Relaxed structures: K4OI2

Films of K4OI2 with (100) faces were cut to different thicknesses. Each has the bulk's composition, and bare surfaces. Indices refer to the conventional cell of the ordered crystal (I4/mmm). The in-plane lattice was held at the bulk's, and all atoms relaxed.

K4OI2 (I4/mmm), relaxed in PBE (Quantum ESPRESSO):
{"group": "I4/mmm", "cell": {"a": 5.332, "c": 17.651}, "sites": [["I", "4e", 0, 0, 0.3525], ["K", "4c", 0, 0.5, 0], ["K", "4e", 0, 0, 0.1467], ["O", "2a", 0, 0, 0]]}

The (100) surface of K4OI2 (I4/mmm), 5.4 Å film, relaxed in PBE (Quantum ESPRESSO):
14
Lattice="17.6608 0 0 0 5.3326 0 0 0 15.6797" pbc="T T F"
K 0 0 6.036
I 2.687 2.666 6.33
I 14.973 2.666 6.33
K 8.83 0 6.908
K 6.282 2.666 7.006
K 11.379 2.666 7.006
O 8.83 2.666 7.135
O 0 0 8.545
K 2.548 0 8.674
K 15.112 0 8.674
K 0 2.666 8.771
I 6.143 0 9.35
I 11.518 0 9.35
K 8.83 2.666 9.644

The (100) surface of K4OI2 (I4/mmm), 8.0 Å film, relaxed in PBE (Quantum ESPRESSO):
21
Lattice="17.6608 0 0 0 5.3326 0 0 0 18.3594" pbc="T T F"
K 8.83 0 6.326
K 0 0 6.594
I 2.661 2.666 6.603
K 6.249 2.666 6.641
O 8.83 2.666 6.565
K 11.412 2.666 6.641
I 15 2.666 6.603
O 0 0 9.18
K 2.619 0 9.18
I 6.312 0 9.18
I 11.349 0 9.18
K 15.042 0 9.18
K 0 2.666 9.18
K 8.83 2.666 9.18
K 6.249 2.666 11.719
K 11.412 2.666 11.719
K 0 0 11.766
I 2.661 2.666 11.756
O 8.83 2.666 11.795
I 15 2.666 11.756
K 8.83 0 12.033

The (100) surface of K4OI2 (I4/mmm), 10.7 Å film, relaxed in PBE (Quantum ESPRESSO):
28
Lattice="17.6608 0 0 0 5.3326 0 0 0 21.039" pbc="T T F"
K 0 0 6.346
I 2.667 2.666 6.46
I 14.994 2.666 6.46
K 8.83 0 6.591
K 6.285 2.666 6.796
O 8.83 2.666 6.803
K 11.376 2.666 6.796
O 0 0 8.912
K 2.613 0 8.936
K 15.048 0 8.936
K 0 2.666 8.952
I 6.255 0 9.273
I 11.406 0 9.273
K 8.83 2.666 9.441
K 0 0 11.598
I 2.576 2.666 11.766
I 15.085 2.666 11.766
K 8.83 0 12.087
K 6.217 2.666 12.103
O 8.83 2.666 12.127
K 11.443 2.666 12.103
O 0 0 14.236
K 2.545 0 14.243
K 15.115 0 14.243
K 0 2.666 14.448
I 6.164 0 14.579
I 11.497 0 14.579
K 8.83 2.666 14.693

The (100) surface of K4OI2 (I4/mmm), 13.4 Å film, relaxed in PBE (Quantum ESPRESSO):
35
Lattice="17.6608 0 0 0 5.3326 0 0 0 23.7187" pbc="T T F"
K 8.83 0 6.365
K 0 0 6.55
I 2.649 2.666 6.607
K 6.261 2.666 6.646
O 8.83 2.666 6.591
K 11.4 2.666 6.646
I 15.012 2.666 6.607
O 0 0 9.129
K 2.598 0 9.129
I 6.276 0 9.137
I 11.385 0 9.137
K 15.063 0 9.129
K 0 2.666 9.166
K 8.83 2.666 9.215
K 0 0 11.859
K 8.83 0 11.859
I 2.617 2.666 11.859
K 6.222 2.666 11.859
O 8.83 2.666 11.859
K 11.439 2.666 11.859
I 15.044 2.666 11.859
K 8.83 2.666 14.504
O 0 0 14.59
K 2.598 0 14.59
I 6.276 0 14.582
I 11.385 0 14.582
K 15.063 0 14.59
K 0 2.666 14.552
I 2.649 2.666 17.112
K 6.261 2.666 17.072
O 8.83 2.666 17.127
K 11.4 2.666 17.072
I 15.012 2.666 17.112
K 0 0 17.169
K 8.83 0 17.354
